Relaxed structures: Na5CuO2S

In Na5CuO2S, one Cu atom in 4 was replaced by Mn or Co. All runs used one cell of 36 atoms, in which the atoms and the lattice relaxed.

Na5CuO2S (P4/mmm), relaxed in r2SCAN (VASP):
{"group": "P4/mmm", "cell": {"a": 4.511, "c": 8.107}, "sites": [["Cu", "1b", 0, 0, 0.5], ["Na", "1a", 0, 0, 0], ["Na", "4i", 0, 0.5, 0.2388], ["O", "2g", 0, 0, 0.2789], ["S", "1c", 0.5, 0.5, 0]]}

Na5CuO2S (P4/mmm), relaxed in PBEsol (VASP):
{"group": "P4/mmm", "cell": {"a": 4.531, "c": 8.112}, "sites": [["Cu", "1b", 0, 0, 0.5], ["Na", "1a", 0, 0, 0], ["Na", "4i", 0, 0.5, 0.2401], ["O", "2g", 0, 0, 0.2796], ["S", "1c", 0.5, 0.5, 0]]}

Mn substituting for Cu in Na5CuO2S (P4/mmm), 1 in 4, spin-polarized, relaxed in r2SCAN (VASP):
{"group": "I4/mmm", "cell": {"a": 9.038, "c": 16.295}, "sites": [["Cu", "2b", 0, 0, 0.5], ["Cu", "4c", 0, 0.5, 0], ["Mn", "2a", 0, 0, 0], ["Na", "4d", 0, 0.5, 0.25], ["Na", "4e", 0, 0, 0.2521], ["Na", "16n", 0, 0.2503, 0.3716], ["Na", "16n", 0, 0.252, 0.1337], ["O", "4e", 0, 0, 0.1122], ["O", "4e", 0, 0, 0.39], ["O", "8g", 0, 0.5, 0.1105], ["S", "8f", 0.25, 0.25, 0.25]]}

Mn substituting for Cu in Na5CuO2S (P4/mmm), 1 in 4, spin-polarized, relaxed in PBEsol (VASP):
{"group": "I4/mmm", "cell": {"a": 9.082, "c": 16.288}, "sites": [["Cu", "2b", 0, 0, 0.5], ["Cu", "4c", 0, 0.5, 0], ["Mn", "2a", 0, 0, 0], ["Na", "4d", 0, 0.5, 0.25], ["Na", "4e", 0, 0, 0.2517], ["Na", "16n", 0, 0.2502, 0.3716], ["Na", "16n", 0, 0.2524, 0.1322], ["O", "4e", 0, 0, 0.1114], ["O", "4e", 0, 0, 0.3903], ["O", "8g", 0, 0.5, 0.1102], ["S", "8f", 0.25, 0.25, 0.25]]}

Co substituting for Cu in Na5CuO2S (P4/mmm), 1 in 4, spin-polarized, relaxed in r2SCAN (VASP):
{"group": "I4/mmm", "cell": {"a": 9.039, "c": 16.146}, "sites": [["Co", "2a", 0, 0, 0], ["Cu", "2b", 0, 0, 0.5], ["Cu", "4c", 0, 0.5, 0], ["Na", "4d", 0, 0.5, 0.25], ["Na", "4e", 0, 0, 0.2499], ["Na", "16n", 0, 0.25, 0.3697], ["Na", "16n", 0, 0.2513, 0.1286], ["O", "4e", 0, 0, 0.1082], ["O", "4e", 0, 0, 0.3891], ["O", "8g", 0, 0.5, 0.1109], ["S", "8f", 0.25, 0.25, 0.25]]}

Co substituting for Cu in Na5CuO2S (P4/mmm), 1 in 4, spin-polarized, relaxed in PBEsol (VASP):
{"group": "I4/mmm", "cell": {"a": 9.085, "c": 16.138}, "sites": [["Co", "2a", 0, 0, 0], ["Cu", "2b", 0, 0, 0.5], ["Cu", "4c", 0, 0.5, 0], ["Na", "4d", 0, 0.5, 0.25], ["Na", "4e", 0, 0, 0.2499], ["Na", "16n", 0, 0.25, 0.3702], ["Na", "16n", 0, 0.2517, 0.1274], ["O", "4e", 0, 0, 0.1074], ["O", "4e", 0, 0, 0.3893], ["O", "8g", 0, 0.5, 0.1107], ["S", "8f", 0.25, 0.25, 0.25]]}
